Relaxed structures: Nb3Ge

In Nb3Ge, every Nb atom was replaced by Mo, Hf or Ta. Each began in the structure of Nb3Ge, and the atoms and the lattice relaxed within its symmetry.

Nb3Ge (Pm-3n), relaxed in optB88-vdW (CP2K):
{"group": "Pm-3n", "cell": {"a": 5.175}, "sites": [["Ge", "2a", 0, 0, 0], ["Nb", "6c", 0, 0.5, 0.25]]}

Mo3Ge (Pm-3n), relaxed in PBE (our DFT code):
{"group": "Pm-3n", "cell": {"a": 4.957}, "sites": [["Ge", "2a", 0, 0, 0], ["Mo", "6c", 0, 0.5, 0.25]]}

Hf3Ge (Pm-3n), relaxed in PBE (our DFT code):
{"group": "Pm-3n", "cell": {"a": 5.446}, "sites": [["Ge", "2a", 0, 0, 0], ["Hf", "6c", 0, 0.5, 0.25]]}

Hf3Ge (Pm-3n), relaxed in r2SCAN (our DFT code):
{"group": "Pm-3n", "cell": {"a": 5.416}, "sites": [["Ge", "2a", 0, 0, 0], ["Hf", "6c", 0, 0.5, 0.25]]}

Ta3Ge (Pm-3n), relaxed in PBE (our DFT code):
{"group": "Pm-3n", "cell": {"a": 5.176}, "sites": [["Ge", "2a", 0, 0, 0], ["Ta", "6c", 0, 0.5, 0.25]]}

Ta3Ge (Pm-3n), relaxed in optB88-vdW (CP2K):
{"group": "Pm-3n", "cell": {"a": 5.18}, "sites": [["Ge", "2a", 0, 0, 0], ["Ta", "6c", 0, 0.5, 0.25]]}

Hf3Ge (Pm-3n), held on the lattice of Nb3Ge, relaxed in PBE (our DFT code):
{"group": "Pm-3n", "cell": {"a": 5.163}, "sites": [["Ge", "2a", 0, 0, 0], ["Hf", "6c", 0, 0.5, 0.25]]}

Hf3Ge (Pm-3n), held on the lattice of Nb3Ge, relaxed in r2SCAN (our DFT code):
{"group": "Pm-3n", "cell": {"a": 5.147}, "sites": [["Ge", "2a", 0, 0, 0], ["Hf", "6c", 0, 0.5, 0.25]]}
